Relaxed structures: CsPb2Br5

In CsPb2Br5, one Cs atom in 4 was replaced by K, Rb or Ba. All runs used one cell of 32 atoms, in which the atoms and the lattice relaxed.

CsPb2Br5 (I4/mcm), relaxed in PBE (GPAW):
{"group": "I4/mcm", "cell": {"a": 8.603, "c": 16.062}, "sites": [["Br", "4c", 0, 0, 0], ["Br", "16l", 0.1537, 0.3463, 0.3764], ["Cs", "4a", 0, 0, 0.25], ["Pb", "8h", 0.1697, 0.3303, 0]]}

K substituting for Cs in CsPb2Br5 (I4/mcm), 1 in 4, relaxed in PBE (GPAW):
{"group": "C222", "cell": {"a": 12.139, "b": 15.833, "c": 12.138}, "sites": [["Br", "4g", 0, 0.2391, 0], ["Br", "4h", 0, 0.2553, 0.5], ["Br", "8l", 0.0918, 0.3798, 0.2407], ["Br", "8l", 0.0992, 0.1278, 0.2537], ["Br", "8l", 0.2383, 0.377, 0.9073], ["Br", "8l", 0.2493, 0.1248, 0.5981], ["Cs", "2a", 0, 0, 0], ["Cs", "2c", 0, 0.5, 0.5], ["Cs", "2d", 0, 0, 0.5], ["K", "2b", 0, 0.5, 0], ["Pb", "4k", 0.25, 0.25, 0.0831], ["Pb", "4k", 0.25, 0.25, 0.4222], ["Pb", "8l", 0.0806, 0.2545, 0.7531]]}

Rb substituting for Cs in CsPb2Br5 (I4/mcm), 1 in 4, relaxed in PBE (GPAW):
{"group": "C222", "cell": {"a": 12.152, "b": 15.903, "c": 12.152}, "sites": [["Br", "4g", 0, 0.2448, 0], ["Br", "4h", 0, 0.2528, 0.5], ["Br", "8l", 0.094, 0.3771, 0.2453], ["Br", "8l", 0.0977, 0.1269, 0.2518], ["Br", "8l", 0.2441, 0.3756, 0.9052], ["Br", "8l", 0.2496, 0.1254, 0.5969], ["Cs", "2a", 0, 0, 0], ["Cs", "2c", 0, 0.5, 0.5], ["Cs", "2d", 0, 0, 0.5], ["Pb", "4k", 0.25, 0.25, 0.0815], ["Pb", "4k", 0.25, 0.25, 0.4205], ["Pb", "8l", 0.0805, 0.2524, 0.7514], ["Rb", "2b", 0, 0.5, 0]]}

Ba substituting for Cs in CsPb2Br5 (I4/mcm), 1 in 4, spin-polarized, relaxed in PBE (GPAW):
{"group": "C222", "cell": {"a": 12.201, "b": 15.693, "c": 12.244}, "sites": [["Ba", "2b", 0, 0.5, 0], ["Br", "4g", 0, 0.2334, 0], ["Br", "4h", 0, 0.2659, 0.5], ["Br", "8l", 0.0858, 0.3897, 0.2251], ["Br", "8l", 0.1048, 0.1315, 0.2567], ["Br", "8l", 0.2276, 0.3844, 0.9182], ["Br", "8l", 0.2402, 0.123, 0.6082], ["Cs", "2a", 0, 0, 0], ["Cs", "2c", 0, 0.5, 0.5], ["Cs", "2d", 0, 0, 0.5], ["Pb", "4k", 0.25, 0.25, 0.0864], ["Pb", "4k", 0.25, 0.25, 0.4353], ["Pb", "8l", 0.0767, 0.2556, 0.7516]]}
